Relaxed structures: MoPt3Zn2

In MoPt3Zn2, a fraction x of the Mo atoms was replaced by Nb. Every composition used one cell of 12 atoms with 2 of these sites, and the atoms and the lattice relaxed.

MoPt3Zn2 (P4/mmm), relaxed in LDA (VASP):
{"group": "P4/mmm", "cell": {"a": 2.755, "c": 11.12}, "sites": [["Mo", "1a", 0, 0, 0], ["Pt", "1d", 0.5, 0.5, 0.5], ["Pt", "2h", 0.5, 0.5, 0.1725], ["Zn", "2g", 0, 0, 0.3397]]}

MoPt3Zn2 (P4/mmm), relaxed in r2SCAN+SOC (our DFT code):
{"group": "P4/mmm", "cell": {"a": 2.779, "c": 11.26}, "sites": [["Mo", "1a", 0, 0, 0], ["Pt", "1d", 0.5, 0.5, 0.5], ["Pt", "2h", 0.5, 0.5, 0.1724], ["Zn", "2g", 0, 0, 0.3396]]}

MoPt3Zn2 (P4/mmm), relaxed in HSEsol (our DFT code):
{"group": "P4/mmm", "cell": {"a": 2.755, "c": 11.186}, "sites": [["Mo", "1a", 0, 0, 0], ["Pt", "1d", 0.5, 0.5, 0.5], ["Pt", "2h", 0.5, 0.5, 0.1718], ["Zn", "2g", 0, 0, 0.3393]]}

NbMoPt6Zn4 (I4/mmm), relaxed in PBEsol (our DFT code):
{"group": "I4/mmm", "cell": {"a": 3.962, "c": 22.1}, "sites": [["Mo", "2b", 0, 0, 0.5], ["Nb", "2a", 0, 0, 0], ["Pt", "4d", 0, 0.5, 0.25], ["Pt", "8g", 0, 0.5, 0.0874], ["Zn", "4e", 0, 0, 0.1703], ["Zn", "4e", 0, 0, 0.3297]]}

NbMoPt6Zn4 (I4/mmm), relaxed in LDA (VASP):
{"group": "I4/mmm", "cell": {"a": 3.945, "c": 21.946}, "sites": [["Mo", "2b", 0, 0, 0.5], ["Nb", "2a", 0, 0, 0], ["Pt", "4d", 0, 0.5, 0.25], ["Pt", "8g", 0, 0.5, 0.088], ["Zn", "4e", 0, 0, 0.1705], ["Zn", "4e", 0, 0, 0.3295]]}

NbMoPt6Zn4 (I4/mmm), relaxed in r2SCAN-L (VASP):
{"group": "I4/mmm", "cell": {"a": 4.016, "c": 22.315}, "sites": [["Mo", "2b", 0, 0, 0.5], ["Nb", "2a", 0, 0, 0], ["Pt", "4d", 0, 0.5, 0.25], ["Pt", "8g", 0, 0.5, 0.0874], ["Zn", "4e", 0, 0, 0.1703], ["Zn", "4e", 0, 0, 0.3297]]}

NbMoPt6Zn4 (I4/mmm), relaxed in r2SCAN+SOC (our DFT code):
{"group": "I4/mmm", "cell": {"a": 3.979, "c": 22.205}, "sites": [["Mo", "2b", 0, 0, 0.5], ["Nb", "2a", 0, 0, 0], ["Pt", "4d", 0, 0.5, 0.25], ["Pt", "8g", 0, 0.5, 0.0878], ["Zn", "4e", 0, 0, 0.1705], ["Zn", "4e", 0, 0, 0.3296]]}

NbMoPt6Zn4 (I4/mmm), relaxed in HSE06 (our DFT code):
{"group": "I4/mmm", "cell": {"a": 3.979, "c": 22.258}, "sites": [["Mo", "2b", 0, 0, 0.5], ["Nb", "2a", 0, 0, 0], ["Pt", "4d", 0, 0.5, 0.25], ["Pt", "8g", 0, 0.5, 0.0869], ["Zn", "4e", 0, 0, 0.1702], ["Zn", "4e", 0, 0, 0.3299]]}

NbMoPt6Zn4 (I4/mmm), relaxed in HSEsol (our DFT code):
{"group": "I4/mmm", "cell": {"a": 3.947, "c": 22.045}, "sites": [["Mo", "2b", 0, 0, 0.5], ["Nb", "2a", 0, 0, 0], ["Pt", "4d", 0, 0.5, 0.25], ["Pt", "8g", 0, 0.5, 0.0874], ["Zn", "4e", 0, 0, 0.1704], ["Zn", "4e", 0, 0, 0.3297]]}

NbPt3Zn2 (P4/mmm), relaxed in r2SCAN (our DFT code):
{"group": "P4/mmm", "cell": {"a": 2.848, "c": 10.976}, "sites": [["Nb", "1a", 0, 0, 0], ["Pt", "1d", 0.5, 0.5, 0.5], ["Pt", "2h", 0.5, 0.5, 0.1793], ["Zn", "2g", 0, 0, 0.3425]]}

NbPt3Zn2 (P4/mmm), relaxed in PBEsol (our DFT code):
{"group": "P4/mmm", "cell": {"a": 2.828, "c": 10.966}, "sites": [["Nb", "1a", 0, 0, 0], ["Pt", "1d", 0.5, 0.5, 0.5], ["Pt", "2h", 0.5, 0.5, 0.1781], ["Zn", "2g", 0, 0, 0.342]]}

NbPt3Zn2 (P4/mmm), relaxed in r2SCAN+SOC (our DFT code):
{"group": "P4/mmm", "cell": {"a": 2.843, "c": 10.999}, "sites": [["Nb", "1a", 0, 0, 0], ["Pt", "1d", 0.5, 0.5, 0.5], ["Pt", "2h", 0.5, 0.5, 0.1791], ["Zn", "2g", 0, 0, 0.3424]]}
